Relaxed structures: InGa5Se2S4

In InGa5Se2S4, one Se atom in 6 (site 2 of 2) was replaced by Cl, Br or Te. All runs used one cell of 36 atoms, in which the atoms and the lattice relaxed.

InGa5Se2S4 (Cm), relaxed in r2SCAN+D3(BJ):
{"group": "Cm", "cell": {"a": 16.01, "b": 3.688, "c": 11.593, "beta": 124.93}, "sites": [["Ga", "2a", 0.099, 0.5, 0.3483], ["Ga", "2a", 0.2357, 0.5, 0.3141], ["Ga", "2a", 0.2715, 0, 0.6901], ["Ga", "2a", 0.4041, 0, 0.6478], ["Ga", "2a", 0.4224, 0.5, 0.0158], ["In", "2a", 0.0694, 0, 0.9823], ["S", "2a", 0.0146, 0, 0.7295], ["S", "2a", 0.1987, 0.5, 0.089], ["S", "2a", 0.3127, 0, 0.9194], ["S", "2a", 0.3461, 0, 0.4119], ["Se", "2a", 0.1497, 0.5, 0.5924], ["Se", "2a", 0.4762, 0.5, 0.2594]]}

InGa5Se2S4 (Cm), relaxed in HSE06+D3(BJ):
{"group": "Cm", "cell": {"a": 15.655, "b": 3.663, "c": 11.436, "beta": 124.39}, "sites": [["Ga", "2a", 0.0978, 0.5, 0.3486], ["Ga", "2a", 0.2377, 0.5, 0.314], ["Ga", "2a", 0.27, 0, 0.6904], ["Ga", "2a", 0.4059, 0, 0.6476], ["Ga", "2a", 0.4205, 0.5, 0.0161], ["In", "2a", 0.0704, 0, 0.9818], ["S", "2a", 0.018, 0, 0.7297], ["S", "2a", 0.2009, 0.5, 0.0875], ["S", "2a", 0.3093, 0, 0.9199], ["S", "2a", 0.3496, 0, 0.4114], ["Se", "2a", 0.1464, 0.5, 0.5928], ["Se", "2a", 0.4734, 0.5, 0.2604]]}

Cl substituting for Se (site 2 of 2) in InGa5Se2S4 (Cm), 1 in 6, relaxed in r2SCAN+D3(BJ):
36
Lattice="7.987 5.5122 0.0404 -7.987 5.5122 -0.0404 1.2424 5.5122 9.5839" pbc="T T T"
Ga -1.352 3.694 0.124
Ga -1.293 7.35 0.149
Ga 6.635 5.493 0.164
S -5.412 7.35 0.841
S 2.568 5.524 0.873
S 2.568 9.175 0.873
Se -2.162 3.708 2.44
Se 5.825 5.479 2.481
Cl -2.198 7.35 2.835
Ga 1.631 5.561 2.977
Ga -6.374 7.35 2.953
Ga 1.631 9.139 2.977
Ga -0.774 5.469 3.393
Ga 7.186 7.35 3.361
Ga -0.774 9.231 3.393
S -5.303 9.21 3.901
S 2.684 11.002 3.942
S 2.742 7.35 3.977
Se -1.592 5.485 5.68
Se 6.386 7.35 5.684
Se -1.592 9.214 5.68
Ga 2.083 7.35 6.229
Ga -5.869 9.161 6.168
Ga 2.118 11.05 6.208
Ga -0.322 7.35 6.614
Ga -0.282 11.06 6.639
Ga 7.705 9.152 6.679
S 3.445 12.862 6.842
S 3.304 9.188 7.018
S -4.683 11.024 6.977
S -1.209 7.35 8.789
S 6.773 9.177 8.817
S -1.214 11.035 8.777
In 2.529 12.862 9.262
In 2.471 9.193 9.417
In -5.516 11.018 9.377

Cl substituting for Se (site 2 of 2) in InGa5Se2S4 (Cm), 1 in 6, relaxed in rVV10:
36
Lattice="7.9613 5.6655 0.0942 -7.9613 5.6655 -0.0942 1.3018 5.6655 9.8074" pbc="T T T"
Ga -1.367 3.785 0.115
Ga -1.397 7.554 0.07
Ga 6.594 5.657 0.21
S -5.342 7.554 0.819
S 2.64 5.655 0.915
S 2.64 9.454 0.915
Se -2.175 3.8 2.497
Se 5.786 5.643 2.591
Cl -2.069 7.554 2.653
Ga -6.283 7.554 2.997
Ga 1.739 5.683 3.084
Ga 1.739 9.425 3.084
Ga -0.724 5.572 3.483
Ga 7.172 7.554 3.5
Ga -0.724 9.536 3.483
S -5.166 9.442 3.976
S 2.834 7.554 4.082
S 2.795 11.332 4.07
Se -1.652 5.666 5.785
Se -1.652 9.442 5.785
Se 6.325 7.554 5.87
Ga -5.825 9.437 6.267
Ga 2.139 7.554 6.373
Ga 2.137 11.337 6.362
Ga -0.317 7.554 6.75
Ga 7.643 9.443 6.85
Ga -0.318 11.331 6.756
S -4.595 11.331 7.089
S 3.399 13.22 7.108
S 3.367 9.442 7.183
S -1.183 7.554 8.984
S -1.236 11.293 8.961
S 6.725 9.48 9.055
In 2.57 9.447 9.648
In -5.391 11.326 9.554
In 2.605 13.22 9.608

Br substituting for Se (site 2 of 2) in InGa5Se2S4 (Cm), 1 in 6, relaxed in r2SCAN+D3(BJ):
36
Lattice="7.9805 5.5535 0.0748 -7.9805 5.5535 -0.0748 1.2841 5.5535 9.5334" pbc="T T T"
Ga -1.363 3.702 0.126
Ga 6.617 5.554 0.201
S -5.404 7.405 0.805
S 2.596 5.541 0.873
S 2.596 9.268 0.873
Se -2.139 3.709 2.449
Br -2.129 7.405 2.426
Se 5.842 5.547 2.524
Ga -6.319 7.405 2.94
Ga 1.719 5.555 3.01
Ga 1.719 9.254 3.01
Ga -0.683 5.41 3.385
Ga 7.219 7.405 3.389
Ga -0.683 9.4 3.385
S -5.192 9.239 3.885
S 2.781 7.405 3.96
S 2.789 11.124 3.96
Se -1.615 5.562 5.625
Se -1.615 9.248 5.625
Se 6.37 7.405 5.698
Ga -5.873 9.251 6.121
Ga 2.107 7.405 6.201
Ga 2.107 11.112 6.196
Ga -0.303 7.405 6.569
Ga 7.674 9.249 6.632
Ga -0.307 11.114 6.557
S -4.664 11.106 6.908
S 3.317 9.257 6.982
S 3.331 12.958 6.981
S -1.189 7.405 8.74
S -1.209 11.099 8.734
S 6.771 9.264 8.808
In -5.48 11.112 9.307
In 2.501 9.251 9.382
In 2.55 12.958 9.398
Ga -0.041 12.958 9.472

Br substituting for Se (site 2 of 2) in InGa5Se2S4 (Cm), 1 in 6, relaxed in rVV10:
36
Lattice="7.9806 5.6889 0.1096 -7.9806 5.6889 -0.1096 1.3231 5.6889 9.8173" pbc="T T T"
Ga -1.358 7.585 -0.003
Ga -1.371 3.797 0.123
Ga 6.61 5.685 0.232
S -5.38 7.585 0.802
S 2.652 5.672 0.909
S 2.652 9.498 0.909
Se -2.171 3.796 2.509
Se 5.81 5.685 2.619
Br -2.195 7.585 2.558
Ga -6.301 7.585 2.991
Ga 1.764 5.7 3.092
Ga 1.764 9.47 3.092
Ga -0.704 5.56 3.493
Ga 7.194 7.585 3.529
Ga -0.704 9.61 3.493
S -5.171 9.472 3.97
S 2.85 7.585 4.085
S 2.809 11.388 4.079
Se -1.638 5.69 5.803
Se -1.638 9.481 5.803
Se 6.355 7.585 5.903
Ga -5.829 9.481 6.264
Ga 2.159 7.585 6.377
Ga 2.151 11.378 6.373
Ga -0.298 7.585 6.761
Ga -0.307 11.375 6.762
Ga 7.673 9.484 6.871
S -4.597 11.378 7.077
S 3.397 13.274 7.145
S 3.384 9.481 7.186
S -1.165 7.585 8.995
S -1.207 11.355 8.982
S 6.773 9.505 9.092
In -5.392 11.371 9.543
In 2.657 13.274 9.639
In 2.589 9.488 9.653

Br substituting for Se (site 2 of 2) in InGa5Se2S4 (Cm), 1 in 6, relaxed in HSE06+D3(BJ):
36
Lattice="7.8251 5.4847 0.0844 -7.8251 5.4847 -0.0844 1.2714 5.4847 9.4482" pbc="T T T"
Ga -1.362 3.661 0.135
Ga 6.463 5.48 0.219
S -5.263 7.313 0.772
S 2.588 5.473 0.851
S 2.588 9.152 0.851
Se -2.152 3.665 2.434
Br -2.134 7.313 2.425
Se 5.673 5.477 2.518
Ga -6.167 7.313 2.902
Ga 1.714 5.49 2.979
Ga 1.714 9.136 2.979
Ga -0.681 5.342 3.362
Ga 7.062 7.313 3.376
Ga -0.681 9.284 3.362
S -5.023 9.125 3.831
S 2.796 7.313 3.922
S 2.802 10.986 3.916
Se -1.637 5.493 5.579
Se -1.637 9.132 5.579
Se 6.189 7.313 5.66
Ga 2.1 7.313 6.143
Ga -5.722 9.132 6.053
Ga 2.103 10.978 6.137
Ga -0.311 7.313 6.508
Ga -0.311 10.98 6.499
Ga 7.514 9.13 6.583
S -4.509 10.968 6.838
S 3.316 9.142 6.923
S 3.347 12.798 6.912
S -1.203 7.313 8.665
S 6.596 9.143 8.747
S -1.229 10.967 8.662
In -5.349 10.97 9.204
In 2.476 9.14 9.289
In 2.527 12.798 9.299
Ga -0.041 12.798 9.399

Te substituting for Se (site 2 of 2) in InGa5Se2S4 (Cm), 1 in 6, relaxed in r2SCAN+D3(BJ):
36
Lattice="8.0688 5.5597 0.0851 -8.0688 5.5597 -0.0851 1.3111 5.5597 9.5559" pbc="T T T"
Ga -1.35 3.709 0.137
Ga -1.351 7.413 0.08
Ga 6.719 5.557 0.222
S -5.51 7.413 0.777
S 2.578 5.561 0.873
S 2.578 9.265 0.873
Se -2.111 3.68 2.459
Se 5.958 5.586 2.544
Te -2.309 7.413 2.494
Ga -6.396 7.413 2.931
Ga 1.672 5.553 3.016
Ga 1.672 9.273 3.016
Ga -0.738 5.509 3.347
Ga -0.738 9.317 3.347
Ga 7.328 7.413 3.406
S -5.282 9.265 3.869
S 2.77 7.413 3.951
S 2.787 11.121 3.954
Se -1.549 5.544 5.665
Se 6.519 7.413 5.73
Se -1.549 9.282 5.665
Ga -5.916 9.261 6.116
Ga 2.14 7.413 6.199
Ga 2.153 11.125 6.201
Ga -0.266 7.413 6.588
Ga -0.253 11.123 6.586
Ga 7.816 9.263 6.671
S -4.709 11.121 6.902
S 3.36 9.265 6.987
S 3.38 12.973 6.984
S -1.144 11.111 8.743
S -1.139 7.413 8.768
S 6.925 9.275 8.828
In -5.53 11.111 9.303
In 2.539 9.275 9.388
In 2.548 12.973 9.386

Te substituting for Se (site 2 of 2) in InGa5Se2S4 (Cm), 1 in 6, relaxed in rVV10:
36
Lattice="8.0504 5.6828 0.1159 -8.0504 5.6828 -0.1159 1.3424 5.6828 9.7632" pbc="T T T"
Ga -1.365 3.792 0.139
Ga -1.36 7.577 0.083
Ga 6.685 5.679 0.255
S -5.459 7.577 0.769
S 2.624 5.682 0.894
S 2.624 9.472 0.894
Se -2.15 3.765 2.512
Te -2.337 7.577 2.545
Se 5.9 5.706 2.628
Ga -6.358 7.577 2.972
Ga 1.707 5.676 3.085
Ga 1.707 9.478 3.085
Ga -0.746 5.633 3.424
Ga -0.746 9.522 3.424
Ga 7.287 7.577 3.516
S -5.212 9.468 3.925
S 2.83 7.577 4.036
S 2.838 11.369 4.041
Se -1.584 5.666 5.791
Se -1.584 9.488 5.791
Se 6.458 7.577 5.89
Ga -5.859 9.465 6.216
Ga 2.182 7.577 6.329
Ga 2.191 11.372 6.332
Ga -0.268 7.577 6.727
Ga -0.258 11.37 6.726
Ga 7.792 9.467 6.842
S -4.629 11.366 7.02
S 3.421 9.471 7.136
S 3.443 13.26 7.131
S -1.147 11.359 8.933
S -1.141 7.577 8.956
S 6.904 9.478 9.049
In -5.449 11.354 9.472
In 2.602 9.483 9.588
In 2.618 13.26 9.585

Te substituting for Se (site 2 of 2) in InGa5Se2S4 (Cm), 1 in 6, relaxed in HSE06+D3(BJ):
36
Lattice="7.8727 5.521 0.097 -7.8727 5.521 -0.097 1.294 5.521 9.4867" pbc="T T T"
Ga -1.355 3.686 0.138
Ga -1.342 7.361 0.075
Ga 6.518 5.516 0.235
S -5.332 7.361 0.749
S 2.568 5.52 0.856
S 2.568 9.203 0.856
Se -2.114 3.657 2.447
Se 5.758 5.545 2.544
Te -2.288 7.361 2.478
Ga -6.205 7.361 2.899
Ga 1.676 5.513 2.994
Ga 1.676 9.209 2.994
Ga -0.73 5.466 3.325
Ga -0.73 9.257 3.325
Ga 7.127 7.361 3.397
S -5.085 9.199 3.829
S 2.775 7.361 3.921
S 2.788 11.044 3.926
Se -1.562 5.505 5.623
Se -1.562 9.218 5.623
Se 6.305 7.361 5.703
Ga -5.733 9.196 6.061
Ga 2.128 7.361 6.155
Ga 2.14 11.048 6.158
Ga -0.28 7.361 6.54
Ga -0.268 11.047 6.541
Ga 7.605 9.197 6.638
S -4.528 11.043 6.845
S 3.344 9.201 6.942
S 3.369 12.882 6.933
S -1.159 7.361 8.705
S -1.167 11.036 8.683
S 6.706 9.208 8.78
In -5.363 11.032 9.22
In 2.51 9.212 9.317
In 2.533 12.882 9.31
